BaAlGaB2O7 (R3)

BaAlGaB2O7 was built from BaGa2B2O7 (R32) by replacing 50% of the Ga by Al in an ordered pattern.

Structure relaxed by r2SCAN in the program VASP. Also run on that structure: the hybrid HSE06 (VASP). Relaxed separately: PBEsol (VASP).

Computing times, on virtual CPUs of a shared Intel Xeon server
Method | k-points | One run
r2SCAN (VASP) | 6×6×6 | not given
PBEsol (VASP) | 6×6×6 | not given
SCAN (GPAW) | 6×6×6 | 25 min on 4 CPUs
mTASK (VASP) | 6×6×6 | not given
HSE06 (VASP) | 4×4×4 | not given
HSE06+BSE (VASP) | 5×5×5 | not given
One run is the wall time to compute the 12-atom cell from scratch, at fixed geometry with those k-points, plus any analysis of its bands, orbitals and charges, which differs between methods. The time of a method with +BSE in its name includes its semilocal bands and screening, but not the run whose gap it borrows.

Optical values are for the mean permittivity over polarisations, from direct transitions, broadened by 0.1 eV or more, and lack excitons, local fields and phonons. They have a k-mesh of their own (8×8×8), which can leave them a few per cent off. For HSE06 they come from the transitions of r2SCAN, all moved by the difference between the direct gaps, which can jump by a few tenths of an eV where that gap changes its k-point or its bands. The onset of absorption is not the band gap. In tests on known crystals, it was typically 23% too low in PBEsol and 8% too low in r2SCAN, but 9% too high with the hybrid HSE06. In tests on transparent crystals, the index at 589 nm was typically 11% too high in PBEsol and 6% too high in r2SCAN, and 3 or 4% off with the hybrid HSE06.

data_BaAlGaB2O7
_symmetry_space_group_name_H-M 'R3'
_symmetry_Int_Tables_number 146
_cell_length_a 5.041
_cell_length_b 5.041
_cell_length_c 24.982
_cell_angle_alpha 90
_cell_angle_beta 90
_cell_angle_gamma 120
loop_
_atom_site_label
_atom_site_fract_x
_atom_site_fract_y
_atom_site_fract_z
B1 0 0 0.2637
B2 0 0 0.7364
O1 0 0 0.4978
O2 0.0558 0.2963 0.2666
O3 0.4628 0.0256 0.0667
Al1 0 0 0.4307
Ga1 0 0 0.5679
Ba1 0 0 0.0034

Band gap (eV): r2SCAN gives 4.94, HSE06 gives 6.10, PBEsol gives 4.38
Formation energy (eV/atom): r2SCAN gives −2.826, PBEsol gives −2.654
Volume per atom (Å³): r2SCAN gives 15.27, PBEsol gives 15.17
Onset of strong absorption (10 per μm), in eV: r2SCAN gives 6.83, HSE06 gives 7.90, PBEsol gives 6.12
Reflectance at 589 nm (%): r2SCAN gives 5.3, HSE06 gives 4.7, PBEsol gives 6.3
Refractive index at 589 nm: r2SCAN gives 1.60, HSE06 gives 1.55, PBEsol gives 1.67

In r2SCAN the gap is nearly direct; the valence edge is mainly O p. Excitons were added by the Bethe-Salpeter equation (HSE06+BSE, in VASP), on PBEsol bands moved rigidly to the gap of HSE06. In tests, such excitons' binding energies lay up to 35% above those of published calculations. The ions are held still. In a polar crystal their screening weakens the real binding, at times severalfold if it is well under 1 eV. The equation's k-mesh and limited bands can put its refractive index 5% off, or 10% near the absorption edge. HSE06's gap is often 1 to 3 eV too narrow in a wide-gap crystal, and about 1 eV in a thin film, which puts the excitons too low by as much, and an index up to 15% too high. In HSE06+BSE, the lowest direct exciton's binding energy is 1.37 eV, the lowest bright exciton's energy is 4.78 eV, the onset of strong absorption is 4.66 eV and the mean refractive index at 589 nm is 1.67. The binding energy counts from the smallest direct gap, and that exciton is bright.

At 0 K, the machine-learned potential MACE-MPA-0+D3(BJ) finds it unstable, with imaginary vibration at the zone centre (down to 33i cm⁻¹).